Relaxed structures: KNbO3

In KNbO3, every Nb atom was replaced by Ta or Bi. Each began in the structure of KNbO3, and the atoms and the lattice relaxed within its symmetry.

KBiO3 (Pm-3m), unstable to distortion according to a learned potential, relaxed in PBEsol (VASP):
{"group": "Pm-3m", "cell": {"a": 4.218}, "sites": [["Bi", "1a", 0, 0, 0], ["K", "1b", 0.5, 0.5, 0.5], ["O", "3d", 0, 0, 0.5]]}

KBiO3 (Pm-3m), held on the lattice of KNbO3, relaxed in PBEsol (VASP):
{"group": "Pm-3m", "cell": {"a": 3.986}, "sites": [["Bi", "1a", 0, 0, 0], ["K", "1b", 0.5, 0.5, 0.5], ["O", "3d", 0, 0, 0.5]]}
